SrCaLa2Ag2Se6 (Pm)

This crystal was built from CaLaAgTe3 (P21/m) by replacing 50% of the Ca by Sr in an ordered pattern, then replacing Te by Se.

Structure relaxed by HSE06 in the program VASP. Also run on that structure: the hybrid r2SCAN0 (VASP). Relaxed separately: r2SCAN (VASP) and the machine-learned potential MACE-MPA-0.

Computing times, on virtual CPUs of a shared Intel Xeon server
Method | k-points | One run
HSE06 (VASP) | 2×4×2 | 12 min on 16 CPUs
r2SCAN (VASP) | 3×6×3 | 2.7 min on 6 CPUs
mBJ (VASP) | 3×6×3 | 8.7 min on 2 CPUs
r2SCAN0 (VASP) | 2×3×2 | 4.1 min on 12 CPUs
MACE-MPA-0 | n/a | under 1 s on 1 CPU
One run is the wall time to compute the 12-atom cell from scratch, at fixed geometry with those k-points, plus any analysis of its bands, orbitals and charges, which differs between methods. Semilocal runs correct the energies, forces and stresses of HSE06 (VASP) for a coarse k-mesh, and a single run's time leaves them out.

r2SCAN0 is a global hybrid on r2SCAN. r2SCAN0 typically makes a semiconductor's gap 0.7 eV too wide. The HSE06 k-mesh is coarse, which can put its gap about 0.05 eV off.

Band gap (eV): HSE06 gives 1.95, r2SCAN gives 1.52, r2SCAN0 gives 2.89
Formation energy (eV/atom): HSE06 gives −1.732, r2SCAN gives −1.774, MACE-MPA-0 gives −1.551
Volume per atom (Å³): HSE06 gives 27.23, r2SCAN gives 27.26, MACE-MPA-0 gives 27.59
Bulk modulus (GPa): MACE-MPA-0 gives 44
Harmonic-mean electron mass (m_e): r2SCAN gives 0.494
Harmonic-mean hole mass (m_e): r2SCAN gives 0.78

In HSE06 the gap is indirect; the valence edge is mainly Se p and Ag d.

At 0 K, MACE-MPA-0 finds no imaginary vibration in a supercell of 24 atoms.

The crystal is monoclinic (Pm). Its primitive cell in POSCAR format:
SrCaLa2Ag2Se6
1.0
8.6793 0 0.0572
0 4.1542 0
-1.976 0 9.0497
Sr Ca Ag Se La
1 1 2 6 2
Direct
0.6602 0.75 0.671
0.3345 0.25 0.3287
0.0959 0.75 0.0867
0.9162 0.25 0.9184
0.0881 0.75 0.3699
0.9157 0.25 0.6305
0.5827 0.75 0.3348
0.3996 0.25 0.6518
0.7643 0.75 0.0155
0.2454 0.25 0.9906
0.1794 0.75 0.7298
0.8181 0.25 0.2723